Computed properties of SrPbBr2Cl2 (P-4m2)

SrPbBr2Cl2 was derived from BaPbCl4 (P4/mmm) by replacing Ba by Sr, then replacing 50% of the Cl by Br in an ordered pattern.

The geometry is from r2SCAN (our DFT code, 500 eV cutoff) under symmetry constraints. Single-point runs followed with the hybrid HSE06 (VASP). Values from PBEsol (VASP) and the machine-learned potential PET-OMAD-S follow a separate relaxation.

Computing times, on virtual CPUs of a shared AMD EPYC server
Method | k-points | One run
r2SCAN (our DFT code) | 6×6×4 | 36 s on 1 CPU
PBEsol (VASP) | 6×6×4 | not given
r2SCAN+rVV10 (our DFT code) | 6×6×4 | 24 s on 1 CPU
MS1 (VASP) | 6×6×4 | not given
HSE06 (VASP) | 3×3×2 | not given
DD-r2SCANH (VASP) | 3×3×2 | not given
PET-OMAD-S | n/a | under 1 s on 1 CPU
One run is the wall time to compute the 6-atom cell from scratch, at fixed geometry with those k-points, plus any analysis of its bands, orbitals and charges, which differs between methods. One run of DD-r2SCANH (VASP) leaves out the run for its permittivity.

A machine-learned potential finds that this structure, once disturbed, distorts and gains at least 25 meV per atom. Spin-orbit coupling is left out of the properties listed below, though the crystal holds Pb. The formation energy's elemental references include the Br2 molecule.

The crystal is tetragonal (P-4m2). Its primitive cell in extended XYZ format, in Å:
6
Lattice="5.091 0 0 0 5.091 0 0 0 7.2388" pbc="T T T"
Br 0 2.545 1.959
Br 2.545 0 5.28
Cl 0 2.545 5.609
Cl 2.545 0 1.63
Sr 0 0 0
Pb 2.545 2.545 3.619

Sr has 4 Br at 3.21 and 4 Cl at 3.02 Å; Pb has 4 Br at 3.04 and 4 Cl at 3.23 Å.

Property | Method and value
Band gap (eV) | r2SCAN gives 3.27, HSE06 gives 3.79, PBEsol gives 2.78
Formation energy (eV/atom) | r2SCAN gives −1.975, PBEsol gives −1.750, PET-OMAD-S gives −1.744
Volume per atom (Å³) | r2SCAN gives 31.27, PBEsol gives 30.04, PET-OMAD-S gives 30.03
Harmonic-mean electron mass (m_e) | r2SCAN gives 0.480, PBEsol gives 0.423
Long-wavelength refractive index | r2SCAN gives 1.93

In r2SCAN the gap is indirect; the valence edge is mainly Br p and Cl p; the conduction edge is mainly Pb p. The hybrid DD-r2SCANH in the program VASP disagrees on the band gap, giving 4.86 eV.

At 0 K, r2SCAN finds a vibration that is very soft or unstable.